CoCuPt (P63/mmc)

This crystal was built from CoCuIn (P63/mmc; itself made from Ni2In by substitution) by replacing In by Pt.

How was it computed?
GPAW relaxed the cell in PBEsol, with GPAW's PBE PAW data sets, plane waves to 650 eV, Gaussian smearing of 0.1 eV. A copy was also relaxed with the machine-learned potential MACE-MPA-0 and PBE (VASP).

Computing times, on virtual CPUs of a shared server
Method | k-points | One run
PBEsol (GPAW) | 10×10×7 | 1.9 min on 4 CPUs
PBE (VASP) | 10×10×7 | not given
MACE-MPA-0 | n/a | under 1 s on 1 CPU
One run is the wall time to compute the 6-atom cell from scratch, at fixed geometry with those k-points, plus any analysis of its bands, orbitals and charges, which differs between methods.

A machine-learned potential finds that this structure, once disturbed, distorts and gains at least 96 meV per atom. The density of states is a broadened average over interpolated bands, and can be 20% or more from the value at the Fermi level itself. Bulk CoCuPt was computed with parallel spins. At its relaxed geometry under PBEsol, one antiparallel start ends about 245 meV per magnetic atom higher, and no other order was tried.

Where are the atoms?
The crystal is hexagonal (P63/mmc). Its primitive cell in POSCAR format:
CoCuPt
1.0
4.2126 0 0
-2.1063 3.6482 0
0 0 4.9746
Co Cu Pt
2 2 2
Direct
0 0 0.5
0 0 0
0.6667 0.3333 0.75
0.3333 0.6667 0.25
0.6667 0.3333 0.25
0.3333 0.6667 0.75

What does the calculation predict?
Property | PBEsol | MACE-MPA-0 | PBE
Formation energy (eV/atom) | 0.130 | 0.100 | 0.100
Spin moment per atom (μB) | 0.71 | n/a | 0.71
Volume per atom (Å³) | 12.74 | 13.27 | 13.28
Bulk modulus (GPa) | n/a | 178 | n/a
Density of states at E_F (states/eV per atom) | 1.24 | n/a | 1.29

It has no band gap in PBEsol, and the states at the Fermi level are mainly Co d.

What is known of its stability?
At 0 K, MACE-MPA-0 finds it unstable, with imaginary vibration at the zone centre (down to 54i cm⁻¹). In PBEsol it is unstable against its elements.